Relaxed structures: BeCd2SSe2

Films of BeCd2SSe2 with (010) faces were cut to different thicknesses. Each has the bulk's composition, and bare surfaces. Indices refer to the conventional cell of the ordered crystal (Imm2). The in-plane lattice was held at the bulk's, and all atoms relaxed.

The (010) surface of BeCd2SSe2 (Imm2), 6.1 Å film, relaxed in PBE (GPAW):
6
Lattice="5.835 0 0 0 3.9665 0 0 0 16.81" pbc="T T F"
Se 4.602 0 6.403
Cd 3.012 1.983 6.848
Be 5.653 0 8.405
S 1 1.983 8.405
Cd 3.012 1.983 9.962
Se 4.602 0 10.407

The (010) surface of BeCd2SSe2 (Imm2), 12.3 Å film, relaxed in PBE (GPAW):
12
Lattice="5.835 0 0 0 3.9665 0 0 0 22.9451" pbc="T T F"
Se 4.674 0 6.373
Cd 3.158 1.983 7.016
Be 5.793 0 8.287
S 1.069 1.983 8.413
Se 4.477 0 10.164
Cd 2.711 1.983 10.41
Cd 5.628 0 12.535
Se 1.559 1.983 12.781
S 3.986 0 14.532
Be 2.876 1.983 14.658
Cd 0.24 0 15.929
Se 1.756 1.983 16.572

The (010) surface of BeCd2SSe2 (Imm2), 18.4 Å film, relaxed in PBE (GPAW):
18
Lattice="5.835 0 0 0 3.9665 0 0 0 29.0802" pbc="T T F"
Se 4.712 0 6.38
Cd 3.19 1.983 7.005
Be 5.828 0 8.298
S 1.105 1.983 8.405
Se 4.533 0 10.191
Cd 2.77 1.983 10.373
Cd 5.663 0 12.602
Se 1.582 1.983 12.728
S 3.981 0 14.54
Be 2.896 1.983 14.54
Se 1.582 1.983 16.352
Cd 5.663 0 16.478
Cd 2.77 1.983 18.707
Se 4.533 0 18.89
S 1.105 1.983 20.675
Be 5.828 0 20.782
Cd 3.19 1.983 22.076
Se 4.712 0 22.701
